Relaxed structures: Cd2SnPbPSb3

In Cd2SnPbPSb3, every Sb atom was replaced by As or Bi. Each began in the structure of Cd2SnPbPSb3, and the atoms and the lattice relaxed within its symmetry.

Cd2SnPbPSb3 (P1), relaxed in PBEsol (our DFT code):
8
Lattice="7.0593 -3.2024 0.0565 7.0673 3.2197 0.0468 -2.8021 -0.012 5.6957" pbc="T T T"
Cd 12.045 0.02 1.016
Sb 2.932 1.379 1.356
Pb 7.731 -0.225 2.247
P 5.619 -1.705 2.922
Sn 3.627 -0.239 3.554
Sb 8.468 1.491 4.461
Cd -0.763 -0.012 4.779
Sb 4.241 1.506 5.704

Cd2SnPbPSb3 (P1), relaxed in HSEsol+SOC (our DFT code):
8
Lattice="7.0134 -3.1843 0.0349 7.0212 3.201 0.0293 -2.7995 -0.0083 5.6725" pbc="T T T"
Cd 11.966 0.014 0.959
Sb 2.883 1.394 1.371
Pb 7.662 -0.218 2.218
P 5.581 -1.684 2.887
Sn 3.601 -0.236 3.52
Sb 8.414 1.485 4.383
Cd -0.764 -0.013 4.777
Sb 4.2 1.475 5.667

Cd2SnPbPSb3 (P1), relaxed in LDA (CP2K):
8
Lattice="6.9655 -3.1672 0.0351 6.9724 3.1819 0.0286 -2.7803 -0.0087 5.6408" pbc="T T T"
Cd 11.883 0.01 0.95
Sb 2.861 1.389 1.36
Pb 7.608 -0.219 2.204
P 5.545 -1.678 2.869
Sn 3.571 -0.233 3.502
Sb 8.351 1.468 4.36
Cd -0.753 -0.013 4.752
Sb 4.176 1.471 5.64

Cd2SnPbPAs3 (P1), relaxed in r2SCAN-L (VASP):
8
Lattice="6.794 -3.0814 0.0034 6.7982 3.0901 -0.0007 -2.7351 -0.0053 5.4844" pbc="T T T"
Cd 11.572 -0.074 0.779
As 2.767 1.346 1.355
Pb 7.466 -0.146 2.07
P 5.374 -1.626 2.769
Sn 3.403 -0.159 3.415
As 8.167 1.451 4.167
Cd -0.728 -0.085 4.709
As 4.043 1.419 5.426

Cd2SnPbPAs3 (P1), relaxed in HSEsol+SOC (our DFT code):
8
Lattice="6.686 -3.031 -0.0034 6.6894 3.0378 -0.0059 -2.6963 -0.0035 5.4008" pbc="T T T"
Cd 11.382 -0.076 0.747
As 2.709 1.339 1.334
Pb 7.341 -0.144 2.031
P 5.299 -1.604 2.713
Sn 3.349 -0.153 3.36
As 8.028 1.418 4.083
Cd -0.715 -0.085 4.644
As 3.977 1.396 5.352

Cd2SnPbPAs3 (P1), relaxed in LDA (CP2K):
8
Lattice="6.652 -3.015 -0.0012 6.6547 3.0203 -0.0036 -2.6806 -0.0031 5.3711" pbc="T T T"
Cd 11.321 -0.08 0.749
As 2.693 1.332 1.32
Pb 7.307 -0.143 2.02
P 5.276 -1.596 2.699
Sn 3.33 -0.15 3.346
As 7.983 1.402 4.068
Cd -0.705 -0.088 4.617
As 3.96 1.397 5.331

Cd2SnPbPBi3 (P1), held on the lattice of Cd2SnPbPSb3, relaxed in PBEsol (our DFT code) (doubtful: the cells may differ in a second way, such as a distortion that only some of them made, so their differences needn't come from the stated change):
8
Lattice="7.0593 -3.2024 0.0565 7.0673 3.2197 0.0468 -2.8021 -0.012 5.6957" pbc="T T T"
Bi 6.726 1.538 0.377
Bi 3.518 1.263 1.003
Cd 11.768 0.695 1.209
Pb 7.878 -0.707 2.029
P 5.632 -1.565 3.25
Sn 3.636 -0.024 3.615
Bi 8.476 1.344 4.18
Cd -0.933 -0.317 4.682

Cd2SnPbPBi3 (P1), held on the lattice of Cd2SnPbPSb3, relaxed in r2SCAN (our DFT code) (doubtful: the cells may differ in a second way, such as a distortion that only some of them made, so their differences needn't come from the stated change):
8
Lattice="7.1082 -3.2283 0.0395 7.1161 3.2454 0.0319 -2.8347 -0.0102 5.7463" pbc="T T T"
Cd 12 0.052 1.336
Bi 2.958 1.213 1.261
Pb 7.856 -0.226 2.105
P 5.684 -1.513 2.977
Sn 3.606 -0.216 3.671
Cd -0.718 -0.097 4.514
Bi 8.559 1.318 4.525
Bi 4.2 1.709 5.754

Cd2SnPbPBi3 (P1), held on the lattice of Cd2SnPbPSb3, relaxed in HSE06 (our DFT code) (doubtful: the cells may differ in a second way, such as a distortion that only some of them made, so their differences needn't come from the stated change):
8
Lattice="7.0901 -3.2287 0.0312 7.0965 3.2425 0.0264 -2.8328 -0.0071 5.7459" pbc="T T T"
Cd 11.999 0.061 1.255
Bi 2.95 1.251 1.279
Pb 7.824 -0.238 2.132
P 5.667 -1.539 2.959
Sn 3.609 -0.225 3.638
Bi 8.522 1.361 4.494
Cd -0.754 -0.076 4.574
Bi 4.184 1.644 5.754
